Relaxed structures: Sc2Ge2O7

In Sc2Ge2O7, every Sc atom was replaced by Al or Ga. Each began in the structure of Sc2Ge2O7, and the atoms and the lattice relaxed within its symmetry.

Al2Ge2O7 (C2/m), unstable to distortion according to a learned potential, relaxed in PBEsol:
{"group": "C2/m", "cell": {"a": 5.955, "b": 8.355, "c": 4.866, "beta": 101.6}, "sites": [["Al", "4g", 0, 0.311, 0], ["Ge", "4i", 0.248, 0.5, 0.6118], ["O", "2c", 0, 0, 0.5], ["O", "4i", 0.0691, 0.5, 0.258], ["O", "8j", 0.2349, 0.1803, 0.1952]]}

Ga2Ge2O7 (C2/m), relaxed in PBEsol:
{"group": "C2/m", "cell": {"a": 6.069, "b": 8.545, "c": 4.906, "beta": 100.77}, "sites": [["Ga", "4g", 0, 0.3077, 0], ["Ge", "4i", 0.2474, 0.5, 0.6081], ["O", "2c", 0, 0, 0.5], ["O", "4i", 0.0689, 0.5, 0.2651], ["O", "8j", 0.2374, 0.1779, 0.2017]]}

Ga2Ge2O7 (C2/m), held on the lattice of Sc2Ge2O7, relaxed in HSE06:
{"group": "C2/m", "cell": {"a": 6.544, "b": 8.72, "c": 4.923, "beta": 102.74}, "sites": [["Ga", "4g", 0, 0.3114, 0], ["Ge", "4i", 0.2356, 0, 0.3974], ["O", "2c", 0, 0, 0.5], ["O", "4i", 0.0801, 0.5, 0.2659], ["O", "8j", 0.2311, 0.1697, 0.1942]]}

Ga2Ge2O7 (C2/m), held on the lattice of Sc2Ge2O7, relaxed in PBEsol:
{"group": "C2/m", "cell": {"a": 6.514, "b": 8.714, "c": 4.929, "beta": 102.45}, "sites": [["Ga", "4g", 0, 0.3104, 0], ["Ge", "4i", 0.239, 0, 0.3968], ["O", "2c", 0, 0, 0.5], ["O", "4i", 0.0753, 0.5, 0.2649], ["O", "8j", 0.2333, 0.1721, 0.1954]]}

Ga2Ge2O7 (C2/m), held on the lattice of Sc2Ge2O7, relaxed in r2SCAN:
{"group": "C2/m", "cell": {"a": 6.568, "b": 8.7, "c": 4.921, "beta": 102.69}, "sites": [["Ga", "4g", 0, 0.3112, 0], ["Ge", "4i", 0.2355, 0, 0.3987], ["O", "2c", 0, 0, 0.5], ["O", "4i", 0.0802, 0.5, 0.2646], ["O", "8j", 0.2315, 0.1706, 0.1956]]}
